Relaxed structures: GeSi5C2

In GeSi5C2, every Si atom was replaced by Sn or Pb. Each began in the structure of GeSi5C2, and the atoms and the lattice relaxed within its symmetry.

GeSi5C2 (Pm), relaxed in PBEsol (VASP):
{"group": "Pm", "cell": {"a": 4.958, "b": 3.166, "c": 7.491, "beta": 90.08}, "sites": [["C", "1b", 0.7694, 0.5, 0.946], ["C", "1b", 0.9697, 0.5, 0.7901], ["Ge", "1b", 0.9382, 0.5, 0.2158], ["Si", "1a", 0.1873, 0, 0.7746], ["Si", "1a", 0.3149, 0, 0.2326], ["Si", "1a", 0.4568, 0, 0.5237], ["Si", "1a", 0.5571, 0, 0.9698], ["Si", "1b", 0.8066, 0.5, 0.5475]]}
